Ba2ScTaO6 (Amm2)

This crystal was built from Ba2BiTaO6 (Amm2; itself made from BaTiO3 by substitution) by replacing Bi by Sc.

The geometry is from PBE (VASP, 520 eV cutoff) under symmetry constraints. Values from the machine-learned potential MACE-MPA-0 follow a separate relaxation.

Computing times, on virtual CPUs of a shared server
Method | k-points | One run
PBE (VASP) | 3×6×6 | 2.3 min on 1 CPU
MS2 (VASP) | 3×6×6 | 3.8 min on 2 CPUs
MACE-MPA-0 | n/a | under 1 s on 1 CPU
One run is the wall time to compute the 10-atom cell from scratch, at fixed geometry with those k-points, plus any analysis of its bands, orbitals and charges, which differs between methods.

In PBE, the conduction edge lies off the points of symmetry and was only roughly located, which at times puts the electron mass 10% or more off.

Property | PBE | MACE-MPA-0
Band gap (eV) | 1.59 | n/a
Formation energy (eV/atom) | −3.130 | −3.276
Volume per atom (Å³) | 14.52 | 14.57
Bulk modulus (GPa) | n/a | 125
Harmonic-mean electron mass (m_e) | 0.743 | n/a

In PBE the gap is indirect; the valence edge is mainly O p; the conduction edge is mainly Ta d.

A sample of this composition has been made, with a cell that fits Fm-3m (Barnes et al., 2006).

At 0 K, MACE-MPA-0 finds no imaginary vibration in a supercell of 40 atoms.

Orthorhombic, Amm2 (No. 38), with a = 8.393 Å, b = 5.877 Å, c = 5.888 Å
O 4d (0, 0.251, 0.245), 4c (0.267, 0, 0.487), 4e (1/2, 0.254, 0.240)
Ba 4c (0.229, 0, 0.001)
Ta 2b (1/2, 0, 0.516)
Sc 2a (0, 0, 0.496)

Sc has 6 O at 2.08 to 2.24 Å; Ta has 6 O at 1.96 to 2.21 Å.